Relaxed structures: Pb7S5Te2

In Pb7S5Te2, one Pb atom in 14 (next to 5 S and 1 Te) was replaced by Li, Cu or Sb. All runs used one cell of 28 atoms, in which the atoms and the lattice relaxed.

Li substituting for Pb (next to 5 S and 1 Te) in Pb7S5Te2 (P-1), 1 in 14, relaxed in PBEsol:
28
Lattice="2.1279 -0.675 7.0507 8.4354 -0.0094 0.022 4.2036 12.7711 0.1166" pbc="T T T"
Pb 4.214 6.453 0.076
S 6.296 12.614 0.21
S 10.554 12.746 0.166
S 4.207 3.453 0.872
S 8.425 3.46 0.879
Li 6.287 10.125 0.866
Pb 10.529 10.076 1.214
Pb 4.193 0.61 1.98
Pb 8.465 0.608 1.982
Te 6.327 7.295 2.185
Te 10.547 7.078 2.288
Pb 10.547 3.956 2.808
Pb 6.345 4.092 2.766
S 8.453 10.729 3.232
S 12.633 10.72 3.242
S 2.131 1.325 4.008
S 6.326 1.381 4.006
Pb 4.235 8.138 4.403
Pb 8.414 8.125 4.412
Te 4.219 4.945 4.971
Te 8.438 4.959 4.976
Pb 10.534 11.41 5.139
Pb 6.342 11.382 5.152
Pb 4.254 1.943 6.003
Pb 8.441 1.981 6.006
S 6.373 8.618 6.381
S 10.53 8.624 6.37
Pb 10.554 5.814 7.123

Cu substituting for Pb (next to 5 S and 1 Te) in Pb7S5Te2 (P-1), 1 in 14, relaxed in PBEsol:
28
Lattice="2.1278 -0.6585 7.0621 8.4875 0.0088 0.0083 4.2572 12.6625 0.1203" pbc="T T T"
S 6.441 0.025 0.121
Pb 4.274 6.314 0.099
Pb 8.47 6.35 0.108
Cu 6.364 9.845 0.3
S 6.307 12.171 0.356
S 4.269 3.457 0.88
S 8.483 3.49 0.871
Pb 10.602 10.004 1.222
Pb 4.191 0.559 1.986
Pb 8.541 0.557 1.983
Te 6.349 7.752 2.019
Te 10.638 7.045 2.293
Pb 10.62 3.918 2.805
Pb 6.38 4.039 2.787
S 8.636 10.719 3.349
S 12.621 10.699 3.389
S 6.346 1.491 3.977
S 2.181 1.334 4.076
Pb 8.45 8.061 4.335
Pb 4.265 8.064 4.381
Te 4.245 4.875 5.006
Te 8.501 4.962 4.957
Pb 6.391 11.267 5.191
Pb 10.617 11.349 5.222
Pb 4.282 1.931 5.998
Pb 8.498 1.999 6.013
S 6.426 8.568 6.406
S 10.57 8.65 6.414

Sb substituting for Pb (next to 5 S and 1 Te) in Pb7S5Te2 (P-1), 1 in 14, relaxed in PBEsol:
28
Lattice="2.1506 -0.7544 7.0334 8.6164 0.0269 -0.0017 4.3488 12.7551 -0.0593" pbc="T T T"
S 6.488 12.634 -0.058
Pb 4.337 6.317 -0.012
Pb 8.628 6.34 -0.019
S 4.33 3.486 0.786
S 8.627 3.502 0.777
Sb 6.479 10.044 0.931
Pb 10.795 10.098 1.039
Pb 4.308 0.636 1.942
Pb 8.606 0.658 1.932
Te 10.823 7.14 2.195
Te 6.458 7.23 2.171
Pb 6.472 3.967 2.703
Pb 10.784 3.961 2.715
S 8.676 10.736 3.008
S 12.96 10.721 2.971
S 6.451 1.328 3.914
S 2.18 1.288 3.954
Pb 4.318 8.066 4.23
Pb 8.645 8.081 4.24
Te 8.635 4.946 4.846
Te 4.326 4.903 4.869
Pb 6.49 11.338 4.948
Pb 10.802 11.369 4.943
Pb 4.306 1.915 5.91
Pb 8.618 1.949 5.907
S 10.615 8.614 6.346
S 6.676 8.595 6.364
S 8.641 -0.722 7.028
